Relaxed structures: Cu5Al4

In Cu5Al4, one Cu atom in 15 (next to 4 Al and 8 Cu) was replaced by Ni or Pd. All runs used one cell of 27 atoms, in which the atoms and the lattice relaxed.

Cu5Al4 (I4/mmm), relaxed in PBEsol:
{"group": "I4/mmm", "cell": {"a": 7.865, "c": 3.733}, "sites": [["Al", "8i", 0, 0.3177, 0], ["Cu", "2a", 0, 0, 0], ["Cu", "8h", 0.1673, 0.1673, 0.5]]}

Cu5Al4 (I4/mmm), relaxed in r2SCAN+rVV10:
{"group": "I4/mmm", "cell": {"a": 7.853, "c": 3.725}, "sites": [["Al", "8i", 0, 0.3185, 0], ["Cu", "2a", 0, 0, 0], ["Cu", "8h", 0.1676, 0.1676, 0.5]]}

Cu5Al4 (I4/mmm), relaxed in HSE06:
{"group": "I4/mmm", "cell": {"a": 7.946, "c": 3.771}, "sites": [["Al", "8i", 0, 0.3202, 0], ["Cu", "2a", 0, 0, 0], ["Cu", "8h", 0.1684, 0.1684, 0.5]]}

Cu5Al4 (I4/mmm), relaxed in HSE12:
{"group": "I4/mmm", "cell": {"a": 7.945, "c": 3.764}, "sites": [["Al", "8i", 0, 0.3207, 0], ["Cu", "2a", 0, 0, 0], ["Cu", "8h", 0.1686, 0.1686, 0.5]]}

Ni substituting for Cu (next to 4 Al and 8 Cu) in Cu5Al4 (I4/mmm), 1 in 15, relaxed in r2SCAN:
{"group": "I4/mmm", "cell": {"a": 7.836, "c": 11.233}, "sites": [["Al", "8i", 0, 0.3116, 0], ["Al", "16n", 0, 0.3204, 0.3347], ["Cu", "4e", 0, 0, 0.3342], ["Cu", "8h", 0.1676, 0.1676, 0.5], ["Cu", "16m", 0.167, 0.167, 0.1682], ["Ni", "2a", 0, 0, 0]]}

Ni substituting for Cu (next to 4 Al and 8 Cu) in Cu5Al4 (I4/mmm), 1 in 15, relaxed in PBEsol:
{"group": "I4/mmm", "cell": {"a": 7.83, "c": 11.214}, "sites": [["Al", "8i", 0, 0.3108, 0], ["Al", "16n", 0, 0.3198, 0.3348], ["Cu", "4e", 0, 0, 0.3341], ["Cu", "8h", 0.1673, 0.1673, 0.5], ["Cu", "16m", 0.1666, 0.1666, 0.1683], ["Ni", "2a", 0, 0, 0]]}

Ni substituting for Cu (next to 4 Al and 8 Cu) in Cu5Al4 (I4/mmm), 1 in 15, relaxed in r2SCAN+rVV10:
{"group": "I4/mmm", "cell": {"a": 7.817, "c": 11.203}, "sites": [["Al", "8i", 0, 0.3116, 0], ["Al", "16n", 0, 0.3202, 0.3347], ["Cu", "4e", 0, 0, 0.3341], ["Cu", "8h", 0.1675, 0.1675, 0.5], ["Cu", "16m", 0.1668, 0.1668, 0.1682], ["Ni", "2a", 0, 0, 0]]}

Ni substituting for Cu (next to 4 Al and 8 Cu) in Cu5Al4 (I4/mmm), 1 in 15, relaxed in HSE06:
{"group": "I4/mmm", "cell": {"a": 7.891, "c": 11.369}, "sites": [["Al", "8i", 0, 0.3106, 0], ["Al", "16n", 0, 0.3221, 0.3351], ["Cu", "4e", 0, 0, 0.3347], ["Cu", "8h", 0.1684, 0.1684, 0.5], ["Cu", "16m", 0.1675, 0.1675, 0.1685], ["Ni", "2a", 0, 0, 0]]}

Ni substituting for Cu (next to 4 Al and 8 Cu) in Cu5Al4 (I4/mmm), 1 in 15, relaxed in HSE12:
{"group": "I4/mmm", "cell": {"a": 7.88, "c": 11.375}, "sites": [["Al", "8i", 0, 0.3106, 0], ["Al", "16n", 0, 0.3225, 0.3351], ["Cu", "4e", 0, 0, 0.3348], ["Cu", "8h", 0.1685, 0.1685, 0.5], ["Cu", "16m", 0.1676, 0.1676, 0.1685], ["Ni", "2a", 0, 0, 0]]}

Pd substituting for Cu (next to 4 Al and 8 Cu) in Cu5Al4 (I4/mmm), 1 in 15, relaxed in r2SCAN:
{"group": "I4/mmm", "cell": {"a": 7.883, "c": 11.274}, "sites": [["Al", "8i", 0, 0.3202, 0], ["Al", "16n", 0, 0.3197, 0.3341], ["Cu", "4e", 0, 0, 0.3331], ["Cu", "8h", 0.1674, 0.1674, 0.5], ["Cu", "16m", 0.1698, 0.1698, 0.1696], ["Pd", "2a", 0, 0, 0]]}

Pd substituting for Cu (next to 4 Al and 8 Cu) in Cu5Al4 (I4/mmm), 1 in 15, relaxed in PBEsol:
{"group": "I4/mmm", "cell": {"a": 7.876, "c": 11.251}, "sites": [["Al", "8i", 0, 0.3194, 0], ["Al", "16n", 0, 0.3189, 0.3342], ["Cu", "4e", 0, 0, 0.3331], ["Cu", "8h", 0.167, 0.167, 0.5], ["Cu", "16m", 0.1695, 0.1695, 0.1696], ["Pd", "2a", 0, 0, 0]]}

Pd substituting for Cu (next to 4 Al and 8 Cu) in Cu5Al4 (I4/mmm), 1 in 15, relaxed in r2SCAN+rVV10:
{"group": "I4/mmm", "cell": {"a": 7.864, "c": 11.244}, "sites": [["Al", "8i", 0, 0.3201, 0], ["Al", "16n", 0, 0.3194, 0.3341], ["Cu", "4e", 0, 0, 0.3331], ["Cu", "8h", 0.1672, 0.1672, 0.5], ["Cu", "16m", 0.1696, 0.1696, 0.1696], ["Pd", "2a", 0, 0, 0]]}

Pd substituting for Cu (next to 4 Al and 8 Cu) in Cu5Al4 (I4/mmm), 1 in 15, relaxed in HSE06:
{"group": "I4/mmm", "cell": {"a": 7.942, "c": 11.406}, "sites": [["Al", "8i", 0, 0.3196, 0], ["Al", "16n", 0, 0.3215, 0.3344], ["Cu", "4e", 0, 0, 0.3339], ["Cu", "8h", 0.1682, 0.1682, 0.5], ["Cu", "16m", 0.1701, 0.1701, 0.1697], ["Pd", "2a", 0, 0, 0]]}

Pd substituting for Cu (next to 4 Al and 8 Cu) in Cu5Al4 (I4/mmm), 1 in 15, relaxed in HSE12:
{"group": "I4/mmm", "cell": {"a": 7.937, "c": 11.4}, "sites": [["Al", "8i", 0, 0.3195, 0], ["Al", "16n", 0, 0.3218, 0.3344], ["Cu", "4e", 0, 0, 0.334], ["Cu", "8h", 0.1684, 0.1684, 0.5], ["Cu", "16m", 0.1702, 0.1702, 0.1697], ["Pd", "2a", 0, 0, 0]]}
